Relaxed structures: SnO2

Films of SnO2 with (100) faces were cut to different thicknesses. Each has the bulk's composition, and bare surfaces. The in-plane lattice was held at the bulk's, and all atoms relaxed.

The (100) surface of SnO2 (P42/mnm), 4.8 Å film, relaxed in r2SCAN (VASP):
6
Lattice="4.7661 0 0 0 3.2079 0 0 0 17.2853" pbc="T T F"
O 3.939 1.604 6.422
Sn 4.583 0 7.435
O 1.01 1.604 8.212
O 3.393 0 9.073
Sn 2.2 1.604 9.851
O 1.556 0 10.863

The (100) surface of SnO2 (P42/mnm), 4.8 Å film, relaxed in PBE (Quantum ESPRESSO):
6
Lattice="4.8286 0 0 0 3.2391 0 0 0 17.2853" pbc="T T F"
O 4.007 1.62 6.38
Sn 4.633 0 7.423
O 1.017 1.62 8.207
O 3.432 0 9.078
Sn 2.219 1.62 9.862
O 1.593 0 10.906

The (100) surface of SnO2 (P42/mnm), 7.3 Å film, relaxed in r2SCAN (VASP):
9
Lattice="4.7661 0 0 0 3.2079 0 0 0 19.702" pbc="T T F"
O 4.087 1.604 6.411
Sn 4.705 0 7.441
O 1.069 1.604 8.283
O 3.377 0 8.982
Sn 2.383 1.604 9.851
O 1.389 0 10.72
O 3.697 1.604 11.419
Sn 0.061 0 12.261
O 0.68 1.604 13.291

The (100) surface of SnO2 (P42/mnm), 7.3 Å film, relaxed in PBE (Quantum ESPRESSO):
9
Lattice="4.8286 0 0 0 3.2391 0 0 0 19.702" pbc="T T F"
O 4.158 1.62 6.361
Sn 4.768 0 7.418
O 1.087 1.62 8.261
O 3.417 0 8.969
Sn 2.414 1.62 9.851
O 1.412 0 10.733
O 3.741 1.62 11.441
Sn 0.061 0 12.284
O 0.67 1.62 13.341

The (100) surface of SnO2 (P42/mnm), 9.7 Å film, relaxed in r2SCAN (VASP):
12
Lattice="4.7661 0 0 0 3.2079 0 0 0 22.1187" pbc="T T F"
O 4.036 1.604 6.417
Sn 4.644 0 7.454
O 0.997 1.604 8.309
O 3.304 0 8.981
Sn 2.324 1.604 9.866
O 1.375 0 10.768
O 3.758 1.604 11.351
Sn 4.707 0 12.253
O 0.921 1.604 13.138
O 3.38 0 13.81
Sn 2.261 1.604 14.665
O 1.653 0 15.701

The (100) surface of SnO2 (P42/mnm), 12.1 Å film, relaxed in r2SCAN (VASP):
15
Lattice="4.7661 0 0 0 3.2079 0 0 0 24.5354" pbc="T T F"
O 4.097 1.604 6.433
Sn 4.703 0 7.47
O 1.053 1.604 8.329
O 3.36 0 8.993
Sn 2.384 1.604 9.882
O 1.441 0 10.789
O 3.826 1.604 11.357
Sn 0 0 12.268
O 0.94 1.604 13.178
O 3.325 0 13.746
Sn 2.382 1.604 14.654
O 1.406 0 15.542
O 3.713 1.604 16.207
Sn 0.063 0 17.065
O 0.669 1.604 18.102
